Trigonal Zr3HfAl2N2 from first principles

This crystal was derived from Zr3TiAl2N2 (P3m1; itself made from Zr2AlN by substitution) by replacing Ti by Hf.

We optimised the atoms and lattice with plane-wave PBEsol, keeping the symmetry. For comparison we relaxed it with the machine-learned potential PET-OMat-S.

Computing times, on virtual CPUs of a shared Intel Xeon (Granite Rapids) server
Method | k-points | One run
PBEsol | 13×13×3 | 95 s on 1 CPU
r2SCAN | 13×13×3 | 53 s on 1 CPU
PET-OMat-S | n/a | under 1 s on 1 CPU
One run is the wall time to compute the 8-atom cell from scratch, at fixed geometry with those k-points, plus any analysis of its bands, orbitals and charges, which differs between methods.

The density of states is a broadened average over interpolated bands, and can be 20% or more from the value at the Fermi level itself. The resistivity is only the part that phonons cause in a perfect, ordered crystal, by the Boltzmann equation with harmonic phonons and no thermal expansion. In tests, half of 39 compounds measured 1.2 to 2 times PBEsol's, in part from their defects. A third measured more, carbides often several times as much, and a few somewhat less. Spin-orbit coupling is left out, and can matter with Hf: in tests with Ta, W, Re, Ir and Pt, leaving it out put the resistivity 4 to 36% low. The mean over directions is the inverse of the mean conductivity, and is near a polycrystal's value.

The crystal is trigonal (P3m1). Its primitive cell in extended XYZ format, in Å:
8
Lattice="3.208 0 0 -1.604 2.7782 0 0 0 14.2839" pbc="T T T"
N 0 1.852 7.154
N 0 1.852 14.236
Al 0 0 3.566
Al 1.604 0.926 10.738
Hf 0 0 13.021
Zr 0 0 8.425
Zr 1.604 0.926 1.248
Zr 1.604 0.926 5.889

At 0 K, PBEsol finds no imaginary vibration in a supercell of 144 atoms.

Property | PBEsol | PET-OMat-S
Formation energy (eV/atom) | −1.197 | −1.123
Volume per atom (Å³) | 15.91 | 16.39
Resistivity from phonons at 300 K (mean over directions), in μΩ cm | 23.8 | n/a
Bulk modulus (GPa) | 154 | 133
Density of states at E_F (states/eV per atom) | 0.37 | n/a
Shear modulus (GPa) | 104 | 86
Debye temperature from elasticity (K) | 506 | 464

It has no band gap in PBEsol, and the states at the Fermi level are mainly Zr d.